Relaxed structures: Ba2WO3F4

In Ba2WO3F4, a fraction x of the Ba atoms was replaced by Ca. Every composition used one cell of 20 atoms with 4 of these sites, and the atoms and the lattice relaxed.

Ba2WO3F4 (Cc), relaxed in PBEsol (VASP):
{"group": "Cc", "cell": {"a": 11.414, "b": 9.333, "c": 7.169, "beta": 126.24}, "sites": [["Ba", "4a", 0.2921, 0.1739, 0.8324], ["Ba", "4a", 0.5, 0.3812, 0.4997], ["F", "4a", 0.0336, 0.333, 0.302], ["F", "4a", 0.1787, 0.0375, 0.4455], ["F", "4a", 0.3103, 0.4139, 0.6039], ["F", "4a", 0.4963, 0.3502, 0.1209], ["O", "4a", 0.1315, 0.4358, 0.7059], ["O", "4a", 0.2177, 0.3145, 0.1099], ["O", "4a", 0.4386, 0.0942, 0.3204], ["W", "4a", 0.1167, 0.4699, 0.9508]]}

Ba3CaW2O6F8 (P1), relaxed in PBEsol (VASP):
20
Lattice="5.4864 -4.6199 -0.0585 5.5965 4.7602 -0.0508 -4.1214 -0.0461 5.7066" pbc="T T T"
Ca 5.43 -3.797 -0.016
W 4.105 -0.255 0.225
F 9.021 -0.17 0.185
O 5.658 -0.615 0.971
F 4.287 1.655 1.015
Ba 7.212 1.763 0.961
O 2.999 -0.609 1.717
F 4.096 -3.26 2.017
O 1.488 1.717 2.029
F 0.444 -0.771 2.068
Ba 3.524 3.617 2.833
W 1.962 0.338 3.046
F 6.795 0.586 3.318
Ba 5.018 -1.542 3.71
F 2.247 -1.478 3.939
O 3.351 1.027 3.885
O 0.644 0.628 4.37
F 1.942 3.325 5.004
O -0.391 -1.842 5.117
F -1.772 0.6 5.163
